Relaxed structures: Li2TlSb

In Li2TlSb, every Sb atom was replaced by P or As. Each began in the structure of Li2TlSb, and the atoms and the lattice relaxed within its symmetry.

Li2TlSb (Fm-3m), relaxed in r2SCAN (VASP):
{"group": "Fm-3m", "cell": {"a": 7.035}, "sites": [["Li", "8c", 0.25, 0.25, 0.25], ["Sb", "4b", 0, 0, 0.5], ["Tl", "4a", 0, 0, 0]]}

Li2TlSb (Fm-3m), relaxed in PBEsol (VASP):
{"group": "Fm-3m", "cell": {"a": 6.947}, "sites": [["Li", "8c", 0.25, 0.25, 0.25], ["Sb", "4b", 0, 0, 0.5], ["Tl", "4a", 0, 0, 0]]}

Li2TlSb (Fm-3m), relaxed in LDA (Quantum ESPRESSO):
{"group": "Fm-3m", "cell": {"a": 6.84}, "sites": [["Li", "8c", 0.25, 0.25, 0.25], ["Sb", "4b", 0, 0, 0.5], ["Tl", "4a", 0, 0, 0]]}

Li2TlSb (Fm-3m), relaxed in r2SCAN+D3(BJ) (GPAW):
{"group": "Fm-3m", "cell": {"a": 6.967}, "sites": [["Li", "8c", 0.25, 0.25, 0.25], ["Sb", "4b", 0, 0, 0.5], ["Tl", "4a", 0, 0, 0]]}

Li2TlSb (Fm-3m), relaxed in r2SCANh (VASP):
{"group": "Fm-3m", "cell": {"a": 7.027}, "sites": [["Li", "8c", 0.25, 0.25, 0.25], ["Sb", "4b", 0, 0, 0.5], ["Tl", "4a", 0, 0, 0]]}

Li2TlP (Fm-3m), unstable to distortion according to a learned potential, relaxed in PBEsol (VASP):
{"group": "Fm-3m", "cell": {"a": 6.505}, "sites": [["Li", "8c", 0.25, 0.25, 0.25], ["P", "4b", 0, 0, 0.5], ["Tl", "4a", 0, 0, 0]]}

Li2TlP (Fm-3m), unstable to distortion according to a learned potential, relaxed in LDA (Quantum ESPRESSO):
{"group": "Fm-3m", "cell": {"a": 6.411}, "sites": [["Li", "8c", 0.25, 0.25, 0.25], ["P", "4b", 0, 0, 0.5], ["Tl", "4a", 0, 0, 0]]}

Li2TlP (Fm-3m), unstable to distortion according to a learned potential, relaxed in r2SCAN+D3(BJ) (GPAW):
{"group": "Fm-3m", "cell": {"a": 6.526}, "sites": [["Li", "8c", 0.25, 0.25, 0.25], ["P", "4b", 0, 0, 0.5], ["Tl", "4a", 0, 0, 0]]}

Li2TlP (Fm-3m), unstable to distortion according to a learned potential, relaxed in r2SCANh (VASP):
{"group": "Fm-3m", "cell": {"a": 6.565}, "sites": [["Li", "8c", 0.25, 0.25, 0.25], ["P", "4b", 0, 0, 0.5], ["Tl", "4a", 0, 0, 0]]}

Li2TlAs (Fm-3m), unstable to distortion according to a learned potential, relaxed in PBEsol (VASP):
{"group": "Fm-3m", "cell": {"a": 6.636}, "sites": [["As", "4b", 0, 0, 0.5], ["Li", "8c", 0.25, 0.25, 0.25], ["Tl", "4a", 0, 0, 0]]}

Li2TlAs (Fm-3m), unstable to distortion according to a learned potential, relaxed in LDA (Quantum ESPRESSO):
{"group": "Fm-3m", "cell": {"a": 6.536}, "sites": [["As", "4b", 0, 0, 0.5], ["Li", "8c", 0.25, 0.25, 0.25], ["Tl", "4a", 0, 0, 0]]}

Li2TlAs (Fm-3m), unstable to distortion according to a learned potential, relaxed in r2SCAN+D3(BJ) (GPAW):
{"group": "Fm-3m", "cell": {"a": 6.649}, "sites": [["As", "4b", 0, 0, 0.5], ["Li", "8c", 0.25, 0.25, 0.25], ["Tl", "4a", 0, 0, 0]]}

Li2TlAs (Fm-3m), unstable to distortion according to a learned potential, relaxed in r2SCANh (VASP):
{"group": "Fm-3m", "cell": {"a": 6.686}, "sites": [["As", "4b", 0, 0, 0.5], ["Li", "8c", 0.25, 0.25, 0.25], ["Tl", "4a", 0, 0, 0]]}

Li2TlAs (Fm-3m), held on the lattice of Li2TlSb, relaxed in r2SCAN (VASP):
{"group": "Fm-3m", "cell": {"a": 7.035}, "sites": [["As", "4b", 0, 0, 0.5], ["Li", "8c", 0.25, 0.25, 0.25], ["Tl", "4a", 0, 0, 0]]}

Li2TlAs (Fm-3m), held on the lattice of Li2TlSb, relaxed in PBEsol (VASP):
{"group": "Fm-3m", "cell": {"a": 6.947}, "sites": [["As", "4b", 0, 0, 0.5], ["Li", "8c", 0.25, 0.25, 0.25], ["Tl", "4a", 0, 0, 0]]}

Li2TlAs (Fm-3m), held on the lattice of Li2TlSb, relaxed in LDA (Quantum ESPRESSO):
{"group": "Fm-3m", "cell": {"a": 6.841}, "sites": [["As", "4b", 0, 0, 0.5], ["Li", "8c", 0.25, 0.25, 0.25], ["Tl", "4a", 0, 0, 0]]}

Li2TlAs (Fm-3m), held on the lattice of Li2TlSb, relaxed in r2SCAN+D3(BJ) (GPAW):
{"group": "Fm-3m", "cell": {"a": 6.967}, "sites": [["As", "4b", 0, 0, 0.5], ["Li", "8c", 0.25, 0.25, 0.25], ["Tl", "4a", 0, 0, 0]]}

Li2TlAs (Fm-3m), held on the lattice of Li2TlSb, relaxed in r2SCANh (VASP):
{"group": "Fm-3m", "cell": {"a": 7.027}, "sites": [["As", "4b", 0, 0, 0.5], ["Li", "8c", 0.25, 0.25, 0.25], ["Tl", "4a", 0, 0, 0]]}
